Orthorhombic Al3N2P from first principles

This crystal was built from B3N2As (Imm2; itself made from BN by substitution) by replacing As by P, then replacing B by Al.

How was it computed?
We optimised the atoms and lattice with plane-wave PBE in VASP, keeping the symmetry. We then ran mBJ (VASP) on the result. For comparison we relaxed it with the machine-learned potential SevenNet-0.

Computing times, on virtual CPUs of a shared server
Method | k-points | One run
PBE (VASP) | 8×8×8 | 87 s on 1 CPU
mBJ (VASP) | 8×8×8 | 2.3 min on 1 CPU
SevenNet-0 | n/a | under 1 s on 1 CPU
One run is the wall time to compute the 6-atom cell from scratch, at fixed geometry with those k-points, plus any analysis of its bands, orbitals and charges, which differs between methods.

The formation energy's elemental references include orthorhombic P.

Where are the atoms?
data_Al3N2P
_symmetry_space_group_name_H-M 'Imm2'
_symmetry_Int_Tables_number 44
_cell_length_a 3.344
_cell_length_b 10.145
_cell_length_c 4.716
_cell_angle_alpha 90
_cell_angle_beta 90
_cell_angle_gamma 90
loop_
_atom_site_label
_atom_site_fract_x
_atom_site_fract_y
_atom_site_fract_z
Al1 0 0 0.076
Al2 0 0.3091 0.9655
N1 0 0.1736 0.2496
P1 0 0.5 0.2437

What does the calculation predict?
Property | PBE | mBJ | SevenNet-0
Band gap (eV) | 0.00 | 0.68 | n/a
Formation energy (eV/atom) | −0.952 | n/a | −0.940
Volume per atom (Å³) | 13.33 | n/a | 13.20
Bulk modulus (GPa) | 139 | n/a | 127
Harmonic-mean electron mass (m_e) | n/a | 0.352 | n/a
Harmonic-mean hole mass (m_e) | n/a | 0.42 | n/a
Shear modulus (GPa) | 82 | n/a | 60
Highest TO phonon at Γ (cm⁻¹) | 636 | n/a | 577

It has no band gap in PBE.

What is known of its stability?
At 0 K, PBE finds no imaginary vibration at the zone centre.